Relaxed structures: LiCeCu2P2

The outermost plane of Ce on both faces of a (11-20) film of LiCeCu2P2 was replaced by Y, La or Lu. The film has 24 atoms in its cell. They relaxed, at the in-plane lattice that an earlier step gave it.

A (11-20) film of LiCeCu2P2, about 8 Å thick, spin-polarized, relaxed in PBEsol:
24
Lattice="6.6371 0 0 0 6.8465 0 0 0 18.9293" pbc="T T F"
P 1.492 1.227 6.435
P 5.145 5.62 6.435
Li 0 3.423 6.546
Ce 3.319 3.423 6.546
Cu 5.83 0.958 6.723
Cu 0.807 5.889 6.723
Ce 3.319 0 8.349
P 5.067 2.301 8.432
P 1.57 4.545 8.432
Cu 1.238 2.243 8.491
Cu 5.399 4.604 8.491
Li 0 0 8.75
Li 0 3.423 10.179
Cu 5.399 1.18 10.438
Cu 1.238 5.666 10.438
P 1.57 1.122 10.497
P 5.067 5.724 10.497
Ce 3.319 3.423 10.58
Cu 0.807 2.466 12.206
Cu 5.83 4.381 12.206
Li 0 0 12.383
Ce 3.319 0 12.383
P 5.145 2.196 12.494
P 1.492 4.65 12.494

A (11-20) film of LiCeCu2P2, about 8 Å thick, with Y for the outermost Ce, spin-polarized, relaxed in PBEsol:
24
Lattice="6.6371 0 0 0 6.8465 0 0 0 19.0583" pbc="T T F"
P 1.51 1.257 6.493
Li 0 3.423 6.529
P 5.127 5.59 6.493
Cu 5.835 0.949 6.77
Y 3.319 3.423 6.79
Cu 0.802 5.898 6.77
Ce 3.319 0 8.391
Cu 1.199 2.266 8.543
P 5.088 2.275 8.504
P 1.549 4.572 8.504
Cu 5.438 4.58 8.543
Li 0 0 8.792
Li 0 3.423 10.266
Cu 5.438 1.157 10.515
Cu 1.199 5.689 10.515
P 1.549 1.149 10.554
P 5.088 5.698 10.554
Ce 3.319 3.423 10.667
Y 3.319 0 12.269
Cu 0.802 2.474 12.288
Cu 5.835 4.372 12.288
Li 0 0 12.53
P 5.127 2.167 12.565
P 1.51 4.68 12.565

A (11-20) film of LiCeCu2P2, about 8 Å thick, with La for the outermost Ce, spin-polarized, relaxed in PBEsol:
24
Lattice="6.6371 0 0 0 6.8465 0 0 0 19.0583" pbc="T T F"
P 1.482 1.191 6.491
La 3.319 3.423 6.513
P 5.155 5.656 6.491
Li 0 3.423 6.644
Cu 5.837 0.972 6.819
Cu 0.8 5.874 6.819
Ce 3.319 0 8.413
Cu 1.257 2.234 8.539
P 5.054 2.31 8.509
P 1.583 4.537 8.509
Cu 5.38 4.613 8.539
Li 0 0 8.844
Li 0 3.423 10.214
P 1.583 1.114 10.549
Cu 5.38 1.19 10.52
Cu 1.257 5.657 10.52
P 5.054 5.733 10.549
Ce 3.319 3.423 10.645
Cu 0.8 2.451 12.239
Cu 5.837 4.396 12.239
Li 0 0 12.414
La 3.319 0 12.545
P 5.155 2.233 12.567
P 1.482 4.614 12.567

A (11-20) film of LiCeCu2P2, about 8 Å thick, with La for the outermost Ce, spin-polarized, relaxed in r2SCAN:
24
Lattice="6.6371 0 0 0 6.8465 0 0 0 19.0583" pbc="T T F"
P 1.478 1.203 6.418
P 5.159 5.644 6.418
La 3.319 3.423 6.467
Li 0 3.423 6.585
Cu 5.846 0.964 6.777
Cu 0.791 5.883 6.777
Ce 3.319 0 8.372
Cu 1.194 2.227 8.505
P 5.081 2.312 8.488
P 1.556 4.534 8.488
Cu 5.443 4.619 8.505
Li 0 0 8.829
Li 0 3.423 10.229
P 1.556 1.111 10.57
Cu 5.443 1.196 10.554
Cu 1.194 5.65 10.554
P 5.081 5.736 10.57
Ce 3.319 3.423 10.686
Cu 0.791 2.459 12.282
Cu 5.846 4.387 12.282
Li 0 0 12.473
La 3.319 0 12.591
P 5.159 2.22 12.64
P 1.478 4.626 12.64

A (11-20) film of LiCeCu2P2, about 8 Å thick, with Lu for the outermost Ce, spin-polarized, relaxed in PBEsol:
24
Lattice="6.6371 0 0 0 6.8465 0 0 0 19.0583" pbc="T T F"
P 1.525 1.286 6.495
Li 0 3.423 6.501
P 5.112 5.561 6.495
Cu 5.836 0.941 6.753
Cu 0.801 5.906 6.753
Lu 3.319 3.423 6.888
Ce 3.319 0 8.379
Cu 1.199 2.275 8.55
P 5.09 2.266 8.496
P 1.547 4.581 8.496
Cu 5.438 4.571 8.55
Li 0 0 8.779
Li 0 3.423 10.279
Cu 5.438 1.148 10.508
Cu 1.199 5.698 10.508
P 1.547 1.157 10.562
P 5.09 5.689 10.562
Ce 3.319 3.423 10.679
Lu 3.319 0 12.17
Cu 0.801 2.483 12.305
Cu 5.836 4.364 12.305
Li 0 0 12.558
P 5.112 2.138 12.563
P 1.525 4.709 12.563
